Orthorhombic Dy3Co6In5 from first principles

The starting structure is that of Dy3Co6Sn5 (Immm), with Sn replaced by In.

Method
VASP relaxed the atoms and the lattice in PBE, with PBE PAW potentials (Co, In_d, Dy_3), a 520 eV cutoff, Gaussian smearing of 0.1 eV and 7×7×7 k-points along the computed cell's own vectors. The spins are collinear and spin–orbit coupling is left out, so no moment has an orbital part. An atom's moment is the part within a sphere round it, so the atoms' moments needn't add up to the cell's. In a test, such moments on V to Ni lay typically 0.2 to 0.4 μB from measured ordered moments. In a test, a search of spin orders like the one below ended with antiparallel spins for three in four known antiferromagnets, and with parallel ones for seven in eight ferromagnets.

Computing times, on virtual CPUs of a shared server
Method | k-points | Work | Runs | Total CPU time
PBE (VASP) | 7×7×7 | 1 cell of 14 atoms, relaxed | 9 | 33 h
A total includes any relaxation, mostly from another method's geometry, and further runs for band edges, spin states, other properties or references, whose cells and meshes can differ.

The 4f electrons of Dy are frozen in the core, as in Dy³⁺, so no computed moment includes theirs. By Hund's rules the free ion has 10 μB, from spin and orbit together, and a crystal's field can lower that. The PBE formation energy is against the pure elements, each relaxed by the same method, and has no fitted corrections. In a test on known compounds, such values lay typically 0.05 eV per atom from measured enthalpies, and over 0.18 in one case of ten. It doesn't show whether the crystal is stable against other compounds.

Structure
The crystal is orthorhombic (Immm). Its 14-atom cell in JSON:
{"lattice_angstrom": [[4.3007, 0.0, 0.0], [-2.1503, 4.7993, 6.3195], [2.1503, -4.7993, 6.3195]], "species": ["Co", "Co", "Co", "Co", "Co", "Co", "In", "In", "In", "In", "In", "Dy", "Dy", "Dy"], "fractional": [[0.2665, 0.3634, 0.8305], [0.7335, 0.6366, 0.1695], [0.7335, 0.8305, 0.3634], [0.2075, 0.7075, 0.2925], [0.7925, 0.2925, 0.7075], [0.2665, 0.1695, 0.6366], [0.6598, 0.9748, 0.6553], [0.6598, 0.3447, 0.0252], [0.3402, 0.6553, 0.9748], [0.5, 0.5, 0.5], [0.3402, 0.0252, 0.3447], [0.0, 0.3237, 0.3237], [0.0, 0.6763, 0.6763], [0.0, 0.0, 0.0]]}

Spin moments in μB, without the 4f electrons of Dy, in the same order of atoms:
PBE: −0.77 0.77 0.77 1.34 −1.34 −0.77 0.01 0.01 −0.01 0.00 −0.01 0.00 0.00 0.00

Results
Net spin moment of the 14-atom cell, without the 4f electrons of Dy: PBE gives 0.00 μB
Formation energy: PBE gives −0.190 eV/atom
Volume: PBE gives 18.63 Å³ per atom

In PBE the state given has antiparallel spins that cancel, and no gap or one of under 0.1 eV. Its spins started with sizes of 2.5 μB on Co. The crystal was first relaxed from a start with parallel spins, and two other patterns of signs were then tried at that geometry. The lower lay 2 meV per atom of Co below the first state, so it was relaxed in its turn and is the one given. The first had parallel spins, with a net moment of 4.36 μB for this cell. So small a difference leaves the true order open. The relaxation kept the symmetry of the atoms and their starting spins. Any distortions of under 0.02 Å were then averaged out.